Computed properties of NbCo4Ga3 (I4/mmm)

This crystal was modelled from TaCo4Ga3 (I4/mmm) by replacing Ta by Nb.

How was it computed?
The geometry is from PBEsol (VASP, 500 eV cutoff) under symmetry constraints. Values from the machine-learned potential PET-OMat-S follow a separate relaxation.

Computing times, on virtual CPUs of a shared Intel Xeon server
Method | k-points | One run
PBEsol (VASP) | 9×9×9 | not given
mBEEF (VASP) | 9×9×9 | not given
rSCAN (GPAW) | 9×9×9 | 8.6 min on 8 CPUs
PET-OMat-S | n/a | under 1 s on 1 CPU
PBEsol+DMFT (w2dynamics) | 10×10×10 | not given
One run is the wall time to compute the 8-atom cell from scratch, at fixed geometry with those k-points, plus any analysis of its bands, orbitals and charges, which differs between methods. DMFT's k-points and times are for primitive cells, which can have fewer atoms, and one run covers its bands and all the iterations of its loop.

The anisotropy is the energy with the spins across an axis, as a mean over such directions, less that with them along it. Here that axis is the crystal's main axis of symmetry. It is the spin-orbit part alone, with no dipolar or shape energy, for a perfectly ordered crystal at 0 K, from the magnetic force theorem on a finer k-mesh than the one listed (in the first method, 16×16×16). In tests on 17 metals, PBEsol gave the measured sign for 16, but came within a factor of two for only 10. Bulk NbCo4Ga3 was computed with parallel spins. At its relaxed geometry under PBEsol, one antiparallel start ends about 30 meV per magnetic atom higher, and no other order was tried.

What does the calculation predict?
Property | Method and value
Formation energy (eV/atom) | PBEsol gives −0.356, PET-OMat-S gives −0.286
Spin moment per atom (μB) | PBEsol gives 0.28
Volume per atom (Å³) | PBEsol gives 12.11, PET-OMat-S gives 12.70
Magnetocrystalline anisotropy (positive for an easy axis), in meV/atom | PBEsol gives 0.020

It has no band gap in PBEsol, and the states at the Fermi level are mainly Co d. Dynamical mean-field theory (PBEsol+DMFT in w2dynamics; U = 7.3 eV and J = 0.88 eV on Co d; U = 3 eV and J = 0.48 eV on Nb d) describes the paramagnet at 600 K. Such results depend on U and J. The paramagnet is a Fermi liquid. It has a mass enhancement of 1.7 and no large unscreened d moment.

What is known of its stability?
At 0 K, PET-OMat-S finds no imaginary vibration in a supercell of 64 atoms.

Where are the atoms?
The crystal is tetragonal (I4/mmm). Its primitive cell in fractional coordinates:
a, b, c = 4.087, 4.087, 6.479 Å; α, β, γ = 108.39°, 71.61°, 90°
Co 0.6283 0.8717 0.7434
Co 0.3717 0.1283 0.2566
Co 0.1283 0.3717 0.7434
Co 0.8717 0.6283 0.2566
Ga 0.5 0.5 0
Ga 0.2501 0.7499 0.4998
Ga 0.7499 0.2501 0.5002
Nb 0 0 0